Orthorhombic NbHf7Si8 from first principles

This crystal was modelled from ZrTi7Si8 (Pmm2; itself made from TiSi by substitution) by replacing Ti by Hf, then replacing Zr by Nb.

r2SCAN: meta-GGA DFT (VASP), gave the structure
PBEsol: plane-wave DFT (VASP), relaxed for itself
PET-OMAD-S: machine-learned potential, relaxed for itself
PBE: all-electron DFT (FLEUR), at the r2SCAN geometry

Computing times, on virtual CPUs of a shared server
Method | k-points | One run
r2SCAN (VASP) | 9×5×4 | not given
PBEsol (VASP) | 9×5×4 | not given
PBE (FLEUR) | 9×5×4 | 8.3 min on 8 CPUs
MS2 (VASP) | 9×5×4 | not given
PET-OMAD-S | n/a | under 1 s on 1 CPU
One run is the wall time to compute the 16-atom cell from scratch, at fixed geometry with those k-points, plus any analysis of its bands, orbitals and charges, which differs between methods.

A machine-learned potential finds that this structure, once disturbed, distorts and gains at least 346 meV per atom. The density of states is a broadened average over interpolated bands, and can be 20% or more from the value at the Fermi level itself.

The crystal is orthorhombic (Pmmm). Its primitive cell in POSCAR format:
NbHf7Si8
1.0
3.8212 0 0
0 7.5293 0
0 0 9.6208
Si Hf Nb
8 7 1
Direct
0 0.7454 0.2754
0 0.2546 0.2754
0.5 0.2509 0.0323
0.5 0.7491 0.0323
0 0.7499 0.7754
0 0.2501 0.7754
0.5 0.2509 0.5185
0.5 0.7491 0.5185
0 0.5 0.03
0.5 0 0.2754
0 0 0.0263
0 0.5 0.5208
0.5 0.5 0.7754
0.5 0 0.7754
0 0 0.5245
0.5 0.5 0.2754

Formation energy (eV/atom): r2SCAN gives −0.433, PBEsol gives −0.520, PET-OMAD-S gives −0.517
Volume per atom (Å³): r2SCAN gives 17.30, PBEsol gives 16.81, PET-OMAD-S gives 16.99
Density of states within 0.4 eV of E_F (states/eV per atom): r2SCAN gives 0.46, PBEsol gives 0.51, PBE gives 0.51

It has no band gap in r2SCAN, and the states at the Fermi level are mainly Hf d.

At 0 K, PET-OMAD-S finds it unstable, with imaginary vibration at the zone centre (down to 42i cm⁻¹).